Relaxed structures: As2Te3

In As2Te3, one As atom in 14 was replaced by S or Pb. All runs used one cell of 35 atoms, in which the atoms and the lattice relaxed.

S substituting for As in As2Te3 (R-3m), 1 in 14, relaxed in r2SCAN+D3(BJ):
35
Lattice="-8.0706 -7.1558 0.0508 2.0405 -10.76 0.043 -4.0719 4.7467 9.8238" pbc="T T T"
Te -4.026 -7.195 0.045
Te -2.003 -3.642 0.032
As -1.977 -1.007 1.621
As -4.039 -4.837 1.743
As -0.069 -4.632 1.67
As -2.196 -8.184 1.927
As -6.039 -15.661 1.953
As -6.046 -8.364 2.065
S -4.067 -12.439 2.626
Te -8.047 -9.577 3.449
Te 0.034 -9.628 3.412
Te -6.076 -5.986 3.424
Te -1.977 -5.861 3.398
Te -4.055 -2.582 3.527
Te -6.056 -13.404 3.626
Te -3.98 -9.208 3.634
Te -5.994 -10.725 6.418
Te -8.053 -7.197 6.376
Te -4.019 -7.072 6.406
Te -10.137 -3.735 6.372
Te -6.054 -3.616 6.447
Te -2.022 -3.561 6.419
Te -4.076 -0.097 6.429
As -8.13 -4.824 7.767
As -6.048 -8.175 7.887
As -8.028 -11.573 7.987
As -3.86 2.245 8.008
As -10.26 -8.404 8.115
As -4.152 -4.875 8.109
As -6.092 -1.252 8.079
Te -8.056 -9.605 9.807
Te -10.077 -6.002 9.808
Te -6.073 -6.016 9.821
Te -4.044 -2.382 9.797
Te -4.083 4.688 9.818

S substituting for As in As2Te3 (R-3m), 1 in 14, relaxed in rVV10:
35
Lattice="-8.3124 -7.3529 0.0416 2.0949 -11.0487 0.0358 -4.1851 4.8794 9.7277" pbc="T T T"
Te -4.127 -7.375 0.039
Te -0.022 -0.058 0.006
As -0.047 -4.774 1.703
As -2.053 -1.051 1.698
As -4.191 -4.99 1.822
As -6.206 -16.056 1.967
As -6.243 -8.629 2.026
As -2.233 -8.434 1.995
S -4.175 -12.696 2.516
Te -2.068 1.187 3.442
Te -8.289 -9.826 3.498
Te -6.24 -6.147 3.484
Te -2.039 -6.033 3.473
Te -4.183 -2.568 3.548
Te -6.201 -13.666 3.617
Te -4.111 -9.539 3.661
Te -8.304 -7.382 6.213
Te -10.42 -3.789 6.215
Te -6.189 -11.03 6.259
Te -4.134 -7.301 6.257
Te -6.235 -3.721 6.29
Te -2.1 -3.656 6.257
Te -4.18 -0.074 6.265
As -8.373 -4.928 7.648
As -8.272 -11.962 7.842
As -6.254 -8.425 7.766
As -10.551 -8.652 7.941
As -6.27 -1.262 7.938
As -4.007 2.315 7.908
As -4.3 -5.012 7.985
Te -8.298 -9.906 9.695
Te -6.251 -6.199 9.727
Te -10.372 -6.147 9.743
Te -4.147 -2.434 9.698
Te -6.224 1.147 9.743

Pb substituting for As in As2Te3 (R-3m), 1 in 14, relaxed in r2SCAN+D3(BJ):
{"group": "R3", "cell": {"a": 10.774, "c": 30.085}, "sites": [["As", "3a", 0, 0, 0.3945], ["As", "9b", 0.0377, 0.811, 0.0646], ["As", "9b", 0.0602, 0.8267, 0.2759], ["As", "9b", 0.1419, 0.4394, 0.5976], ["As", "9b", 0.154, 0.4294, 0.3948], ["Pb", "3a", 0, 0, 0.6029], ["Te", "3a", 0, 0, 0.003], ["Te", "3a", 0, 0, 0.2227], ["Te", "3a", 0, 0, 0.7802], ["Te", "9b", 0.0404, 0.8048, 0.883], ["Te", "9b", 0.0468, 0.8113, 0.4483], ["Te", "9b", 0.0497, 0.8034, 0.6711], ["Te", "9b", 0.1204, 0.4028, 0.2146], ["Te", "9b", 0.1429, 0.4297, 0.9992], ["Te", "9b", 0.1478, 0.4272, 0.7831]]}

Pb substituting for As in As2Te3 (R-3m), 1 in 14, relaxed in rVV10:
{"group": "R3", "cell": {"a": 11.078, "c": 29.853}, "sites": [["As", "3a", 0, 0, 0.6044], ["As", "9b", 0.0366, 0.2273, 0.0702], ["As", "9b", 0.0558, 0.2369, 0.2693], ["As", "9b", 0.1421, 0.7048, 0.6002], ["As", "9b", 0.1588, 0.7266, 0.3941], ["Pb", "3a", 0, 0, 0.3979], ["Te", "3a", 0, 0, 0.2157], ["Te", "3a", 0, 0, 0.7818], ["Te", "3a", 0, 0, 0.9982], ["Te", "9b", 0.0439, 0.2358, 0.6677], ["Te", "9b", 0.0504, 0.2597, 0.4549], ["Te", "9b", 0.0547, 0.2398, 0.8804], ["Te", "9b", 0.1354, 0.7155, 0.9952], ["Te", "9b", 0.1384, 0.7077, 0.7867], ["Te", "9b", 0.1442, 0.7129, 0.2151]]}
